Crystal record: IrPt2Ni5Si4 (P3m1)

The starting structure is that of Ni2Si (P6_3/mmc), with 1/8 of the Ni replaced by Ir and 1/4 of the Ni replaced by Pt in one ordered arrangement.

How was it computed?
Structure relaxed by PBE in the program VASP. Relaxed separately: the machine-learned potential SevenNet-0.

Computing times, on virtual CPUs of a shared server
Method | k-points | One run
PBE (VASP) | 10×10×3 | not given
MS2 (GPAW) | 10×10×3 | 20 min on 8 CPUs
SevenNet-0 | n/a | under 1 s on 1 CPU
One run is the wall time to compute the 12-atom cell from scratch, at fixed geometry with those k-points, plus any analysis of its bands, orbitals and charges, which differs between methods.

The density of states is a broadened average over interpolated bands, and can be 20% or more from the value at the Fermi level itself. The properties listed below are for a state with no moment on Ni.

Where are the atoms?
The crystal is trigonal (P3m1). Its primitive cell in POSCAR format:
IrPt2Ni5Si4
1.0
3.918 0 0
-1.959 3.3931 0
0 0 11.4776
Si Ni Ir Pt
4 5 1 2
Direct
0.6667 0.3333 0.0979
0.3333 0.6667 0.3441
0.6667 0.3333 0.5832
0.3333 0.6667 0.8722
0.3333 0.6667 0.1221
0.6667 0.3333 0.3756
0 0 0.0112
0.6667 0.3333 0.8992
0 0 0.7905
0 0 0.4994
0 0 0.2464
0.3333 0.6667 0.6583

What is known of its stability?
At 0 K, SevenNet-0 finds it unstable against strain.

What does the calculation predict?
Method | Formation energy (eV/atom) | Density of states within 0.4 eV of E_F (states/eV per atom)
PBE | −0.480 | 0.47
SevenNet-0 | −0.525 | n/a